Relaxed structures: La2Ir3PdSi4

One point defect at a time was put into La2Ir3PdSi4: Si vacancy (site 1 of 3); La vacancy. The perfect cell has 30 atoms. Its lattice was held, and the atoms relaxed.

La2Ir3PdSi4 (P-4m2), relaxed in r2SCAN (VASP):
{"group": "P-4m2", "cell": {"a": 4.241, "c": 9.923}, "sites": [["Ir", "1a", 0, 0, 0], ["Ir", "2g", 0, 0.5, 0.3751], ["La", "2g", 0, 0.5, 0.7416], ["Pd", "1b", 0.5, 0.5, 0], ["Si", "1c", 0.5, 0.5, 0.5], ["Si", "1d", 0, 0, 0.5], ["Si", "2g", 0, 0.5, 0.1308]]}

A neutral Si vacancy (site 1 of 3) in La2Ir3PdSi4 (P-4m2), 30-atom cell, relaxed in r2SCAN (VASP):
{"group": "C222", "cell": {"a": 5.997, "b": 17.992, "c": 9.923}, "sites": [["Ir", "2a", 0, 0, 0], ["Ir", "4g", 0, 0.3335, 0], ["Ir", "4k", 0.25, 0.25, 0.3772], ["Ir", "8l", 0.2486, 0.4171, 0.6232], ["La", "4k", 0.25, 0.25, 0.7424], ["La", "8l", 0.2497, 0.418, 0.2614], ["Pd", "2b", 0, 0.5, 0], ["Pd", "4g", 0, 0.166, 0], ["Si", "2d", 0, 0, 0.5], ["Si", "4h", 0, 0.1662, 0.5], ["Si", "4h", 0, 0.3354, 0.5], ["Si", "4k", 0.25, 0.25, 0.131], ["Si", "8l", 0.2485, 0.4172, 0.8682]]}

A neutral Si vacancy (site 1 of 3) in La2Ir3PdSi4 (P-4m2), 30-atom cell, relaxed in PBEsol (Quantum ESPRESSO):
{"group": "C222", "cell": {"a": 5.947, "b": 17.842, "c": 9.878}, "sites": [["Ir", "2a", 0, 0, 0], ["Ir", "4g", 0, 0.3332, 0], ["Ir", "4k", 0.25, 0.25, 0.3794], ["Ir", "8l", 0.2431, 0.4194, 0.6222], ["La", "4k", 0.25, 0.25, 0.7408], ["La", "8l", 0.2487, 0.0823, 0.2596], ["Pd", "2b", 0, 0.5, 0], ["Pd", "4g", 0, 0.1664, 0], ["Si", "2d", 0, 0, 0.5], ["Si", "4h", 0, 0.1638, 0.5], ["Si", "4h", 0, 0.3357, 0.5], ["Si", "4k", 0.25, 0.25, 0.133], ["Si", "8l", 0.248, 0.4168, 0.8674]]}

A neutral La vacancy in La2Ir3PdSi4 (P-4m2), 30-atom cell, relaxed in r2SCAN (VASP):
29
Lattice="4.2407 4.2407 0 -4.2407 8.4814 0 0 0 9.9231" pbc="T T T"
Ir 0 4.249 0.038
Ir 0 12.714 0.038
Pd 2.106 2.11 0.06
Pd 2.135 6.371 0.06
Si -2.125 4.249 1.295
Si 2.12 4.241 1.286
Si -2.116 8.473 1.295
La 0.006 6.352 2.569
La -0.006 10.611 2.569
Ir -2.08 4.204 3.71
Ir 2.12 4.241 3.704
Ir -2.161 8.518 3.71
Si -0.025 0.095 4.935
Si 2.022 2.14 4.931
Si 0.025 4.146 4.935
Si 2.219 6.342 4.931
Si -2.12 6.361 4.934
Si 0 8.481 4.929
Ir 0.022 6.339 6.152
Ir -0.022 10.624 6.152
Ir 0 2.12 6.298
La -2.109 8.477 7.347
La 2.109 8.486 7.347
La 2.12 4.241 7.394
Si 0.012 6.341 8.625
Si -0.012 10.622 8.625
Si 0 2.12 8.697
Pd -2.12 6.361 9.906
Ir 0 8.481 9.896

A neutral La vacancy in La2Ir3PdSi4 (P-4m2), 30-atom cell, relaxed in PBEsol (Quantum ESPRESSO):
29
Lattice="4.2053 4.2053 0 -4.2053 8.4106 0 0 0 9.8779" pbc="T T T"
Ir -0.001 4.214 0.031
Ir 0.001 12.607 0.031
Pd 2.113 6.32 0.051
Pd -2.113 10.502 0.051
Si -2.107 4.215 1.299
Si 2.103 4.205 1.285
Si -2.098 8.401 1.299
La 0.001 6.302 2.55
La -0.001 10.52 2.55
Ir -2.063 4.168 3.696
Ir 2.103 4.205 3.685
Ir -2.142 8.448 3.696
Si -0.025 0.08 4.917
Si 2.02 2.123 4.914
Si 0.025 4.126 4.917
Si -2.103 6.308 4.911
Si 2.186 6.287 4.914
Si 0 8.411 4.906
Ir 0.021 6.288 6.128
Ir -0.021 10.533 6.128
Ir 0 2.103 6.266
La -2.094 8.407 7.317
La 2.094 8.415 7.317
La 2.103 4.205 7.365
Si 0.008 6.292 8.577
Si -0.008 10.53 8.577
Si 0 2.103 8.651
Pd -2.103 6.308 9.863
Ir 0 8.411 9.854
